Relaxed structures: Sc3InN4

A uniaxial stress strained Sc3InN4 along [001]. Positive strain is tensile. The atoms and the rest of the lattice relaxed, so that the only stress is the imposed one.

Sc3InN4 (I4/mmm), -2% uniaxial strain along [001], relaxed in r2SCAN (VASP):
{"group": "I4/mmm", "cell": {"a": 4.572, "c": 8.941}, "sites": [["In", "2a", 0, 0, 0], ["N", "4c", 0, 0.5, 0], ["N", "4e", 0, 0, 0.2575], ["Sc", "2b", 0, 0, 0.5], ["Sc", "4d", 0, 0.5, 0.25]]}

Sc3InN4 (I4/mmm), -2% uniaxial strain along [001], relaxed in PBEsol (Quantum ESPRESSO):
{"group": "I4/mmm", "cell": {"a": 4.532, "c": 8.874}, "sites": [["In", "2a", 0, 0, 0], ["N", "4c", 0, 0.5, 0], ["N", "4e", 0, 0, 0.2585], ["Sc", "2b", 0, 0, 0.5], ["Sc", "4d", 0, 0.5, 0.25]]}

Sc3InN4 (I4/mmm), -1% uniaxial strain along [001], relaxed in r2SCAN (VASP):
{"group": "I4/mmm", "cell": {"a": 4.559, "c": 9.032}, "sites": [["In", "2a", 0, 0, 0], ["N", "4c", 0, 0.5, 0], ["N", "4e", 0, 0, 0.258], ["Sc", "2b", 0, 0, 0.5], ["Sc", "4d", 0, 0.5, 0.25]]}

Sc3InN4 (I4/mmm), -1% uniaxial strain along [001], relaxed in PBEsol (Quantum ESPRESSO):
{"group": "I4/mmm", "cell": {"a": 4.52, "c": 8.965}, "sites": [["In", "2a", 0, 0, 0], ["N", "4c", 0, 0.5, 0], ["N", "4e", 0, 0, 0.2591], ["Sc", "2b", 0, 0, 0.5], ["Sc", "4d", 0, 0.5, 0.25]]}

Sc3InN4 (I4/mmm), +1% uniaxial strain along [001], relaxed in r2SCAN (VASP):
{"group": "I4/mmm", "cell": {"a": 4.536, "c": 9.214}, "sites": [["In", "2a", 0, 0, 0], ["N", "4c", 0, 0.5, 0], ["N", "4e", 0, 0, 0.259], ["Sc", "2b", 0, 0, 0.5], ["Sc", "4d", 0, 0.5, 0.25]]}

Sc3InN4 (I4/mmm), +1% uniaxial strain along [001], relaxed in PBEsol (Quantum ESPRESSO):
{"group": "I4/mmm", "cell": {"a": 4.497, "c": 9.146}, "sites": [["In", "2a", 0, 0, 0], ["N", "4c", 0, 0.5, 0], ["N", "4e", 0, 0, 0.2601], ["Sc", "2b", 0, 0, 0.5], ["Sc", "4d", 0, 0.5, 0.25]]}

Sc3InN4 (I4/mmm), +2% uniaxial strain along [001], relaxed in r2SCAN (VASP):
{"group": "I4/mmm", "cell": {"a": 4.525, "c": 9.306}, "sites": [["In", "2a", 0, 0, 0], ["N", "4c", 0, 0.5, 0], ["N", "4e", 0, 0, 0.2595], ["Sc", "2b", 0, 0, 0.5], ["Sc", "4d", 0, 0.5, 0.25]]}

Sc3InN4 (I4/mmm), +2% uniaxial strain along [001], relaxed in PBEsol (Quantum ESPRESSO):
{"group": "I4/mmm", "cell": {"a": 4.487, "c": 9.237}, "sites": [["In", "2a", 0, 0, 0], ["N", "4c", 0, 0.5, 0], ["N", "4e", 0, 0, 0.2607], ["Sc", "2b", 0, 0, 0.5], ["Sc", "4d", 0, 0.5, 0.25]]}

Sc3InN4 (I4/mmm), +2% uniaxial strain along [001], other dimensions held, relaxed in r2SCAN (VASP):
{"group": "I4/mmm", "cell": {"a": 4.547, "c": 9.306}, "sites": [["In", "2a", 0, 0, 0], ["N", "4c", 0, 0.5, 0], ["N", "4e", 0, 0, 0.2593], ["Sc", "2b", 0, 0, 0.5], ["Sc", "4d", 0, 0.5, 0.25]]}

Sc3InN4 (I4/mmm), +2% uniaxial strain along [001], other dimensions held, relaxed in PBEsol (Quantum ESPRESSO):
{"group": "I4/mmm", "cell": {"a": 4.508, "c": 9.237}, "sites": [["In", "2a", 0, 0, 0], ["N", "4c", 0, 0.5, 0], ["N", "4e", 0, 0, 0.2605], ["Sc", "2b", 0, 0, 0.5], ["Sc", "4d", 0, 0.5, 0.25]]}
